Monoclinic In4HgSeTeS from first principles

In4HgSeTeS was derived from In4HgSeTe2 (P2/m) by making a 2 + 2 superlattice of Te and S (001) planes (on the ordered crystal's own axes).

How was it computed?
The geometry is from r2SCAN (VASP, 450 eV cutoff) under symmetry constraints. Values from PBEsol (GPAW) and the machine-learned potential PET-MAD-S 1.6 follow a separate relaxation.

Computing times, on virtual CPUs of a shared AMD EPYC server
Method | k-points | One run
r2SCAN (VASP) | 8×5×2 | not given
PBEsol (GPAW) | 8×5×2 | 6 min on 8 CPUs
PET-MAD-S 1.6 | n/a | under 1 s on 1 CPU
One run is the wall time to compute the 16-atom cell from scratch, at fixed geometry with those k-points, plus any analysis of its bands, orbitals and charges, which differs between methods.

The formation energy's elemental references include the S8 molecule. The density of states is a broadened average over interpolated bands, and can be 20% or more from the value at the Fermi level itself.

Where are the atoms?
The crystal is monoclinic (Pm). Its primitive cell in extended XYZ format, in Å:
16
Lattice="0 -4.1129 0 -7.393 0 -0.033 -2.2767 0 -14.0544" pbc="T T T"
Se -3.371 -2.056 -10.67
Se -6.186 -2.056 -3.383
In -2.796 0 -8.783
In -4.941 0 -1.548
In -4.718 0 -12.464
In -7.223 0 -5.131
In -8.138 -2.056 -12.336
In -3.931 -2.056 -5.245
In -5.987 -2.056 -9.094
In -1.219 -2.056 -1.541
S -5.824 -2.056 -13.98
S -6.877 0 -10.875
Te -1.266 -2.056 -7.268
Te -2.474 0 -3.428
Hg -9.597 0 -13.934
Hg -5.088 0 -7.074

What does the calculation predict?
Property | Method and value
Formation energy (eV/atom) | r2SCAN gives −0.375, PBEsol gives −0.293, PET-MAD-S 1.6 gives −0.382
Volume per atom (Å³) | r2SCAN gives 26.69, PBEsol gives 25.48, PET-MAD-S 1.6 gives 26.58
Bulk modulus (GPa) | PET-MAD-S 1.6 gives 38
Density of states within 0.4 eV of E_F (states/eV per atom) | r2SCAN gives 0.32, PBEsol gives 0.36

It has no band gap in r2SCAN.

What is known of its stability?
At 0 K, PET-MAD-S 1.6 finds no imaginary vibration in a supercell of 32 atoms.